Hexagonal HfMoFe4 from first principles

This crystal was built from HfWFe4 (P63mc; itself made from TaCr2 by substitution) by replacing W by Mo.

PBEsol: plane-wave DFT, gave the structure
PET-OMat-S: machine-learned potential, relaxed for itself

Computing times, on virtual CPUs of a shared Intel Xeon (Granite Rapids) server
Method | k-points | One run
PBEsol | 8×8×4 | 85 s on 8 CPUs
PET-OMat-S | n/a | under 1 s on 1 CPU
One run is the wall time to compute the 12-atom cell from scratch, at fixed geometry with those k-points, plus any analysis of its bands, orbitals and charges, which differs between methods.

Bulk HfMoFe4 was computed with parallel spins. At its relaxed geometry under PBEsol, one antiparallel start ends within 15 meV per magnetic atom, so the true order is left open.

The crystal is hexagonal (P63mc). Its primitive cell in fractional coordinates:
a, b, c = 4.705, 4.705, 7.79 Å; α, β, γ = 90°, 90°, 120°
Fe 0.1706 0.3413 0.7477
Fe 0.1706 0.8294 0.7477
Fe 0.3413 0.1706 0.2477
Fe 0.8294 0.6587 0.2477
Fe 0 0 0.9969
Fe 0.6587 0.8294 0.7477
Fe 0.8294 0.1706 0.2477
Fe 0 0 0.4969
Hf 0.3333 0.6667 0.4374
Hf 0.6667 0.3333 0.9374
Mo 0.6667 0.3333 0.5725
Mo 0.3333 0.6667 0.0725

Property | Method and value
Formation energy (eV/atom) | PET-OMat-S gives −0.114
Volume per atom (Å³) | PET-OMat-S gives 12.99
Bulk modulus (GPa) | PET-OMat-S gives 135

At 0 K, PET-OMat-S finds no imaginary vibration in a supercell of 48 atoms.